Relaxed structures: ZnSiO3

One point defect at a time was put into ZnSiO3: O vacancy (site 2 of 3); Zn vacancy. The perfect cell has 30 atoms. Its lattice was held, and the atoms relaxed.

ZnSiO3 (P-1), relaxed in PBEsol (VASP):
{"group": "P-1", "cell": {"a": 2.877, "b": 5.426, "c": 7.846, "alpha": 94.74, "beta": 100.57, "gamma": 90.0}, "sites": [["O", "2i", 0.1546, 0.0811, 0.3087], ["O", "2i", 0.1814, 0.5929, 0.3626], ["O", "2i", 0.4452, 0.2412, 0.8908], ["Si", "2i", 0.109, 0.8008, 0.2176], ["Zn", "2i", 0.3139, 0.6851, 0.6281]]}

A neutral O vacancy (site 2 of 3) in ZnSiO3 (P-1), 30-atom cell, relaxed in PBEsol (VASP):
29
Lattice="-1.0112 2.8771 5.3312 1.0112 5.7542 -5.3312 -7.6716 -1.4386 -0.7955" pbc="T T T"
O -4.263 4.344 -5.441
Si -1.047 5.757 -4.43
Zn -3.577 5.755 -4.205
O -0.184 4.344 -4.111
O -4.494 1.441 -2.686
O -4.459 4.317 -2.661
Zn -2.566 1.447 -2.001
O -6.57 2.873 -1.952
Zn -2.562 4.301 -1.997
O -6.57 5.764 -1.942
Si -5.782 1.429 -1.65
Si -5.781 4.322 -1.667
O -2.207 5.753 -0.758
O -2.3 2.875 -0.69
O -5.308 1.405 -0.101
O -5.387 4.317 -0.092
Si -1.923 2.87 0.887
Si -1.908 5.76 0.856
O -1.206 1.41 1.245
Zn -5.222 2.858 1.189
O -1.141 4.317 1.193
Zn -5.236 5.778 1.192
O -3.241 5.775 1.838
O -3.246 2.867 1.877
O -5.463 1.426 2.646
Zn -3.574 1.447 3.333
O -7.576 2.866 3.362
Si -6.765 1.436 3.669
O -3.298 2.883 4.613

A neutral Zn vacancy in ZnSiO3 (P-1), 30-atom cell, spin-polarized, relaxed in PBEsol (VASP):
29
Lattice="-1.0112 2.8771 5.3312 1.0112 5.7542 -5.3312 -7.6716 -1.4386 -0.7955" pbc="T T T"
O -4.268 4.323 -5.446
Si -0.863 5.766 -4.47
O -0.117 4.32 -4.131
Zn -4.141 5.73 -4.084
O -2.22 5.895 -3.586
O -4.684 4.315 -2.832
O -4.483 1.426 -2.667
Zn -2.428 1.544 -1.982
Zn -2.4 7.097 -2.018
O -6.605 2.853 -1.896
O -6.618 5.783 -1.907
Si -5.834 4.318 -1.675
Si -5.791 1.435 -1.644
O -2.291 5.771 -0.71
O -2.42 2.843 -0.627
O -5.353 1.42 -0.069
O -5.381 4.332 -0.096
Si -1.862 2.868 0.883
Si -1.898 5.745 0.861
O -1.043 1.435 1.178
Zn -5.102 2.89 1.194
O -1.07 4.308 1.161
Zn -5.127 5.772 1.232
O -3.226 5.624 1.806
O -3.151 2.883 1.976
O -5.493 1.446 2.637
O -7.593 2.875 3.392
Si -6.793 1.442 3.667
O -3.23 2.871 4.562
